Crystal record: SrPdCuGe2 (I-4m2)

This crystal was built from SrAuCuGe2 (I-4m2) by replacing Au by Pd.

Structure relaxed by r2SCAN in our DFT code. Relaxed separately: the hybrid HSE06 (our DFT code) and PBEsol (our DFT code).

Computing times, on virtual CPUs of a shared AMD EPYC server
Method | k-points | One run
r2SCAN (our DFT code) | 9×9×9 | 73 s on 1 CPU
PBEsol (our DFT code) | 9×9×9 | 42 s on 1 CPU
revTPSS (VASP) | 9×9×9 | not given
HSE06 (our DFT code) | 7×7×7 | 50 s on 4 CPUs
One run is the wall time to compute the 5-atom cell from scratch, at fixed geometry with those k-points, plus any analysis of its bands, orbitals and charges, which differs between methods.

The plasma energy is the unscreened one, from the bands' slopes on the Fermi surface, which was sampled on a fine grid of its own, and not on the k-mesh. It is not the plasmon's energy, which is shifted by transitions between bands. Among metals that have been measured, Drude fits to optical data mostly come within 10% of such values for simple and noble metals. They are up to about 40% lower for transition metals and their compounds, and lower still for strongly correlated ones. The mean over directions is a root mean square. The resistivity is only the part that phonons cause in a perfect, ordered crystal, by the Boltzmann equation with harmonic phonons and no thermal expansion. In tests, half of 74 compounds measured 1.1 to 2 times r2SCAN's value, or 1.2 to 2.1 times PBEsol's, in part from their defects. A quarter measured more, carbides often several times as much, and a few about a third less than was computed. The mean over directions is the inverse of the mean conductivity, and is near a polycrystal's value. HSE06 tends to make a metal's bands too wide and its moments too large, so a GGA is often nearer to measurement.

Tetragonal, I-4m2 (No. 119), with a = 4.344 Å, c = 10.179 Å
Cu 2c (0, 1/2, 1/4)
Ge 4e (0, 0, 0.3723)
Sr 2a (0, 0, 0)
Pd 2d (1/2, 0, 1/4)

Method | Formation energy (eV/atom) | Volume per atom (Å³) | Resistivity from phonons at 300 K (mean over directions), in μΩ cm | Drude plasma energy (mean over directions), in eV
r2SCAN | −0.556 | 19.21 | 23.3 | 5.50
HSE06 | −0.574 | 19.36 | n/a | n/a
PBEsol | −0.562 | 18.76 | 24.0 | 5.46

It has no band gap in r2SCAN. It has none in HSE06 either.

At 0 K, r2SCAN finds no imaginary vibration in a supercell of 135 atoms.